Computed properties of Mo2VO6 (P42/mnm)

The starting structure is a calculated one from the Alexandria database (agm005648711).

The geometry is from r2SCAN (our DFT code, 500 eV cutoff) under symmetry constraints. Single-point runs followed with the hybrid HSE06 (our DFT code).

Computing times, on virtual CPUs of a shared AMD EPYC server
Method | k-points | One run
r2SCAN (our DFT code) | 7×7×4 | 2.3 min on 1 CPU
r2SCAN (VASP) | 7×7×4 | not given
r2SCAN (our DFT code, second run) | 7×7×4 | 90 s on 1 CPU
HSE06 (our DFT code) | 7×7×4 | 83 s on 16 CPUs
HISS (our DFT code) | 4×4×2 | 2.4 min on 2 CPUs
HSE06 (VASP) | 4×4×2 | not given
One run is the wall time to compute the 18-atom cell from scratch, at fixed geometry with those k-points, plus any analysis of its bands, orbitals and charges, which differs between methods.

r2SCAN tends to overstate a metal's moments. HSE06 tends to make a metal's bands too wide and its moments too large, so a GGA is often nearer to measurement. The density of states is a broadened average over interpolated bands, and can be 20% or more from the value at the Fermi level itself. Bulk Mo2VO6 was computed with parallel spins. At its relaxed geometry under PBEsol, one antiparallel start ends about 20 meV per magnetic atom higher, and no other order was tried. That test may not hold for r2SCAN, which finds much larger moments.

The crystal is tetragonal (P42/mnm). Its primitive cell in extended XYZ format, in Å:
18
Lattice="4.7404 0 0 0 4.7404 0 0 0 8.4953" pbc="T T T"
O 1.313 1.313 0
O 3.427 3.427 0
O 1.057 3.683 4.248
O 3.683 1.057 4.248
O 1.396 1.396 2.814
O 3.344 3.344 5.682
O 0.974 3.766 7.061
O 3.766 0.974 1.434
O 3.344 3.344 2.814
O 1.396 1.396 5.682
O 3.766 0.974 7.061
O 0.974 3.766 1.434
V 0 0 0
V 2.37 2.37 4.248
Mo 0 0 2.967
Mo 0 0 5.529
Mo 2.37 2.37 7.214
Mo 2.37 2.37 1.281

Formation energy (eV/atom): r2SCAN gives −2.263
Spin moment per atom (μB): r2SCAN gives 0.24, HSE06 gives 0.11
Volume per atom (Å³): r2SCAN gives 10.61
Density of states within 0.4 eV of E_F (states/eV per atom): r2SCAN gives 0.40, HSE06 gives 0.12

It has no band gap in r2SCAN, and the states at the Fermi level are mainly Mo d and V d. It has none in HSE06 either. The machine-learned potential SevenNet-l3i5 disagrees on the volume per atom, giving 11.55 Å³. PBEsol+DMFT in the program w2dynamics has no result, as it moved more charge than its fixed density allows.

At 0 K, PBEsol in our DFT code finds no imaginary vibration at the zone centre, though the machine-learned potential SevenNet-l3i5 finds it unstable, with imaginary vibration at the zone centre (down to 178i cm⁻¹).